TiAg3 (Pmmn)

TiAg3 was modelled from TiCu3 (Pmmn) by replacing Cu by Ag.

VASP relaxed the cell in r2SCAN, with PBE PAW potentials (Ti_sv, Ag), a 500 eV cutoff, Gaussian smearing of 0.1 eV. That geometry also served for MS0 (VASP). A copy was also relaxed with PBEsol (GPAW) and the machine-learned potential PET-MAD-S 1.6.

Computing times, on virtual CPUs of a shared AMD EPYC server
Method | k-points | One run
r2SCAN (VASP) | 8×7×8 | not given
r2SCAN (GPAW) | 8×7×8 | 7.3 min on 8 CPUs
PBEsol (GPAW) | 8×7×8 | 2.3 min on 8 CPUs
MS0 (VASP) | 8×7×8 | not given
PET-MAD-S 1.6 | n/a | under 1 s on 1 CPU
PBEsol+DMFT (w2dynamics) | 8×8×6 | not given
One run is the wall time to compute the 8-atom cell from scratch, at fixed geometry with those k-points, plus any analysis of its bands, orbitals and charges, which differs between methods. DMFT's k-points and times are for primitive cells, which can have fewer atoms, and one run covers its bands and all the iterations of its loop.

MS0 is the first meta-GGA “made simple”. The density of states is a broadened average over interpolated bands, and can be 20% or more from the value at the Fermi level itself.

Method | Formation energy (eV/atom) | Volume per atom (Å³) | Bulk modulus (GPa) | Density of states within 0.4 eV of E_F (states/eV per atom)
r2SCAN | 0.093 | 16.88 | n/a | 0.71
PBEsol | 0.021 | 16.36 | n/a | 0.71
PET-MAD-S 1.6 | 0.091 | 16.90 | 116 | n/a
MS0 | n/a | n/a | n/a | 0.65

It has no band gap in r2SCAN, and the states at the Fermi level are mainly Ti d. Dynamical mean-field theory (PBEsol+DMFT in w2dynamics; U = 3.7 eV and J = 0.57 eV on Ti d) describes the paramagnet at 600 K. Such results depend on U and J. The paramagnet is a Fermi liquid. It has a mass enhancement of 1.4 and no large unscreened d moment.

At 0 K, PET-MAD-S 1.6 finds no imaginary vibration in a supercell of 64 atoms. In r2SCAN it is unstable against its elements.

The crystal is orthorhombic (Pmmn). Its primitive cell in POSCAR format:
TiAg3
1.0
4.7256 0 0
0 5.8613 0
0 0 4.8752
Ti Ag
2 6
Direct
0.5 0.5 0.1584
0 0 0.8416
0.5 0 0.1636
0 0.5 0.8364
0.5 0.7503 0.6664
0 0.7497 0.3336
0.5 0.2497 0.6664
0 0.2503 0.3336